Relaxed structures: Zr6FeGa2

In Zr6FeGa2, one Ga atom in 6 was replaced by Ge or Pb. All runs used one cell of 27 atoms, in which the atoms and the lattice relaxed.

Zr6FeGa2 (P-62m), relaxed in r2SCAN+SOC:
{"group": "P-62m", "cell": {"a": 7.837, "c": 3.344}, "sites": [["Fe", "1a", 0, 0, 0], ["Ga", "2d", "1/3", "2/3", 0.5], ["Zr", "3f", 0, 0.5974, 0], ["Zr", "3g", 0, 0.2475, 0.5]]}

Zr6FeGa2 (P-62m), relaxed in HSE06:
{"group": "P-62m", "cell": {"a": 7.867, "c": 3.316}, "sites": [["Fe", "1a", 0, 0, 0], ["Ga", "2d", "1/3", "2/3", 0.5], ["Zr", "3f", 0, 0.5987, 0], ["Zr", "3g", 0, 0.2464, 0.5]]}

Zr6FeGa2 (P-62m), relaxed in HISS:
{"group": "P-62m", "cell": {"a": 7.873, "c": 3.327}, "sites": [["Fe", "1a", 0, 0, 0], ["Ga", "2d", "1/3", "2/3", 0.5], ["Zr", "3f", 0, 0.5988, 0], ["Zr", "3g", 0, 0.2461, 0.5]]}

Ge substituting for Ga in Zr6FeGa2 (P-62m), 1 in 6, relaxed in r2SCAN:
{"group": "P-6", "cell": {"a": 7.817, "c": 10.073}, "sites": [["Fe", "1f", "2/3", "1/3", 0.5], ["Fe", "2i", "2/3", "1/3", 0.1652], ["Ga", "1c", "1/3", "2/3", 0], ["Ga", "2g", 0, 0, 0.3437], ["Ga", "2h", "1/3", "2/3", 0.3282], ["Ge", "1a", 0, 0, 0], ["Zr", "3j", 0.4186, 0.3337, 0], ["Zr", "3k", 0.0723, 0.3398, 0.5], ["Zr", "6l", 0.068, 0.3274, 0.1672], ["Zr", "6l", 0.4203, 0.3341, 0.3335]]}

Ge substituting for Ga in Zr6FeGa2 (P-62m), 1 in 6, relaxed in PBEsol:
{"group": "P-6", "cell": {"a": 7.74, "c": 9.93}, "sites": [["Fe", "1f", "2/3", "1/3", 0.5], ["Fe", "2i", "2/3", "1/3", 0.1655], ["Ga", "1c", "1/3", "2/3", 0], ["Ga", "2g", 0, 0, 0.3425], ["Ga", "2h", "1/3", "2/3", 0.3287], ["Ge", "1a", 0, 0, 0], ["Zr", "3j", 0.417, 0.3335, 0], ["Zr", "3k", 0.072, 0.339, 0.5], ["Zr", "6l", 0.0683, 0.3277, 0.1671], ["Zr", "6l", 0.4186, 0.3341, 0.3336]]}

Ge substituting for Ga in Zr6FeGa2 (P-62m), 1 in 6, relaxed in HSE06:
{"group": "P-6", "cell": {"a": 7.847, "c": 9.975}, "sites": [["Fe", "1f", "2/3", "1/3", 0.5], ["Fe", "2i", "2/3", "1/3", 0.1654], ["Ga", "1c", "1/3", "2/3", 0], ["Ga", "2g", 0, 0, 0.343], ["Ga", "2h", "1/3", "2/3", 0.3284], ["Ge", "1a", 0, 0, 0], ["Zr", "3j", 0.4194, 0.3333, 0], ["Zr", "3k", 0.0711, 0.339, 0.5], ["Zr", "6l", 0.0669, 0.3274, 0.1669], ["Zr", "6l", 0.4215, 0.3343, 0.3337]]}

Pb substituting for Ga in Zr6FeGa2 (P-62m), 1 in 6, relaxed in r2SCAN:
{"group": "P-6", "cell": {"a": 7.879, "c": 10.121}, "sites": [["Fe", "1f", "2/3", "1/3", 0.5], ["Fe", "2i", "2/3", "1/3", 0.1711], ["Ga", "1c", "1/3", "2/3", 0], ["Ga", "2g", 0, 0, 0.3357], ["Ga", "2h", "1/3", "2/3", 0.3449], ["Pb", "1a", 0, 0, 0], ["Zr", "3j", 0.428, 0.338, 0], ["Zr", "3k", 0.0655, 0.3304, 0.5], ["Zr", "6l", 0.0743, 0.3456, 0.1745], ["Zr", "6l", 0.419, 0.3323, 0.3342]]}

Pb substituting for Ga in Zr6FeGa2 (P-62m), 1 in 6, relaxed in PBEsol:
{"group": "P-6", "cell": {"a": 7.803, "c": 9.969}, "sites": [["Fe", "1f", "2/3", "1/3", 0.5], ["Fe", "2i", "2/3", "1/3", 0.1712], ["Ga", "1c", "1/3", "2/3", 0], ["Ga", "2g", 0, 0, 0.3352], ["Ga", "2h", "1/3", "2/3", 0.3444], ["Pb", "1a", 0, 0, 0], ["Zr", "3j", 0.4264, 0.338, 0], ["Zr", "3k", 0.0654, 0.3303, 0.5], ["Zr", "6l", 0.0743, 0.3456, 0.1743], ["Zr", "6l", 0.4173, 0.3324, 0.3345]]}

Pb substituting for Ga in Zr6FeGa2 (P-62m), 1 in 6, relaxed in r2SCAN+SOC:
{"group": "P-6", "cell": {"a": 7.879, "c": 10.112}, "sites": [["Fe", "1f", "2/3", "1/3", 0.5], ["Fe", "2i", "2/3", "1/3", 0.1708], ["Ga", "1c", "1/3", "2/3", 0], ["Ga", "2g", 0, 0, 0.3362], ["Ga", "2h", "1/3", "2/3", 0.344], ["Pb", "1a", 0, 0, 0], ["Zr", "3j", 0.4276, 0.3379, 0], ["Zr", "3k", 0.0659, 0.331, 0.5], ["Zr", "6l", 0.0739, 0.3449, 0.1742], ["Zr", "6l", 0.419, 0.3323, 0.3342]]}

Pb substituting for Ga in Zr6FeGa2 (P-62m), 1 in 6, relaxed in HSE06:
{"group": "P-6", "cell": {"a": 7.911, "c": 10.021}, "sites": [["Fe", "1f", "2/3", "1/3", 0.5], ["Fe", "2i", "2/3", "1/3", 0.1699], ["Ga", "1c", "1/3", "2/3", 0], ["Ga", "2g", 0, 0, 0.3378], ["Ga", "2h", "1/3", "2/3", 0.3452], ["Pb", "1a", 0, 0, 0], ["Zr", "3j", 0.4273, 0.3375, 0], ["Zr", "3k", 0.0637, 0.3309, 0.5], ["Zr", "6l", 0.0726, 0.3444, 0.1749], ["Zr", "6l", 0.4208, 0.3323, 0.3327]]}

Pb substituting for Ga in Zr6FeGa2 (P-62m), 1 in 6, relaxed in HISS:
{"group": "P-6", "cell": {"a": 7.919, "c": 10.051}, "sites": [["Fe", "1f", "2/3", "1/3", 0.5], ["Fe", "2i", "2/3", "1/3", 0.1682], ["Ga", "1c", "1/3", "2/3", 0], ["Ga", "2g", 0, 0, 0.3389], ["Ga", "2h", "1/3", "2/3", 0.348], ["Pb", "1a", 0, 0, 0], ["Zr", "3j", 0.4262, 0.338, 0], ["Zr", "3k", 0.0614, 0.3297, 0.5], ["Zr", "6l", 0.0734, 0.3446, 0.1759], ["Zr", "6l", 0.4217, 0.3321, 0.3305]]}
